MoIr2Al (Fm-3m)

MoIr2Al was built from MoRu2Al (Fm-3m; itself made from NbRu2Al by substitution) by replacing Ru by Ir.

Method
PBEsol: plane-wave DFT (VASP), gave the structure
SCAN: meta-GGA DFT (VASP), relaxed for itself
LDA: plane-wave DFT (GPAW), relaxed for itself

Computing times, on virtual CPUs of a shared Intel Xeon server
Method | k-points | One run
PBEsol (VASP) | 10×10×10 | not given
LDA (GPAW) | 10×10×10 | 42 s on 2 CPUs
SCAN (VASP) | 10×10×10 | not given
One run is the wall time to compute the 4-atom cell from scratch, at fixed geometry with those k-points, plus any analysis of its bands, orbitals and charges, which differs between methods.

A machine-learned potential finds that this structure, once disturbed, distorts and gains at least 238 meV per atom. The Fermi velocity is from interpolated bands, which at times puts it 10 to 20% too low. The density of states is a broadened average over interpolated bands, and can be 20% or more from the value at the Fermi level itself.

Structure
{"space_group": "Fm-3m (No. 225)", "abc_angstrom": [6.15, 6.15, 6.15], "angles": [90, 90, 90], "sites": [["Al", "4a", 0, 0, 0], ["Mo", "4b", 0, 0, 0.5], ["Ir", "8c", 0.25, 0.25, 0.25]]}

Properties
Property | PBEsol | SCAN | LDA
Formation energy (eV/atom) | −0.160 | −0.260 | −0.139
Volume per atom (Å³) | 14.54 | 14.30 | 14.23
Density of states at E_F (states/eV per atom) | 1.53 | 1.38 | 1.48
Highest phonon at Γ (cm⁻¹) | 280 | n/a | 282
Mean Fermi velocity (10⁵ m/s) | 2.2 | 2.6 | 2.3

It has no band gap in PBEsol, and the states at the Fermi level are mainly Ir d and Mo d.

Stability
At 0 K, PBEsol finds it unstable, with imaginary vibration at the zone centre (down to 99i cm⁻¹).